Be2Zn2Te3Se (Pm)

Be2Zn2Te3Se was built from BeZnTe2 (Pmc21) by replacing 25% of the Te by Se in an ordered pattern.

Method
We optimised the atoms and lattice with plane-wave r2SCAN in our DFT code, keeping the symmetry. We then ran G0W0@PBE (VASP) on the result.

Computing times, on virtual CPUs of a shared AMD EPYC server
Method | k-points | One run
r2SCAN (our DFT code) | 6×4×4 | 54 s on 1 CPU
r2SCAN+D3(BJ)-ATM (our DFT code) | 6×4×4 | 71 s on 1 CPU
MN12-L (VASP) | 6×4×4 | not given
M06 (VASP) | 3×2×2 | not given
HSE06 (VASP) | 3×2×2 | not given
G0W0@PBE (VASP) | 4×2×2 | not given
evGW@r2SCAN (VASP) | 4×2×2 | not given
One run is the wall time to compute the 8-atom cell from scratch, at fixed geometry with those k-points, plus any analysis of its bands, orbitals and charges, which differs between methods.

The G0W0@PBE k-mesh misses a band edge, which was reached by a step of 0.08 eV along the r2SCAN bands. Spin-orbit coupling is left out of the properties listed below, though the crystal holds Te.

Properties
Property | Method and value
Band gap (eV) | r2SCAN gives 1.93, G0W0@PBE gives 2.43
Formation energy (eV/atom) | r2SCAN gives −0.559
Volume per atom (Å³) | r2SCAN gives 24.04
Mean static permittivity | r2SCAN gives 9.3

In r2SCAN the gap is indirect; the valence edge is mainly Te p. evGW@r2SCAN tends to overestimate gaps. The self-consistent evGW@r2SCAN in the program VASP gives a band gap of 2.87 eV. M06 typically makes a semiconductor's gap 0.5 eV too wide. The hybrid M06 in the program VASP disagrees on the band gap, giving 3.08 eV.

Stability
At 0 K, r2SCAN finds no imaginary vibration at the zone centre. Its r2SCAN energy of mixing from BeZnTe2 and BeZnSe2 in the Pmc21 structure is +31 meV/atom.

Structure
data_Be2Zn2Te3Se
_symmetry_space_group_name_H-M 'Pm'
_symmetry_Int_Tables_number 6
_cell_length_a 6.721
_cell_length_b 4.051
_cell_length_c 7.066
_cell_angle_alpha 90
_cell_angle_beta 90.23
_cell_angle_gamma 90
loop_
_atom_site_label
_atom_site_fract_x
_atom_site_fract_y
_atom_site_fract_z
Be1 0.5109 0.5 0.6764
Be2 0.0082 0.5 0.3387
Zn1 0.979 0 0.8289
Zn2 0.507 0 0.1546
Se1 0.6118 0 0.8178
Te1 0.1168 0 0.1757
Te2 0.143 0.5 0.6571
Te3 0.6446 0.5 0.3508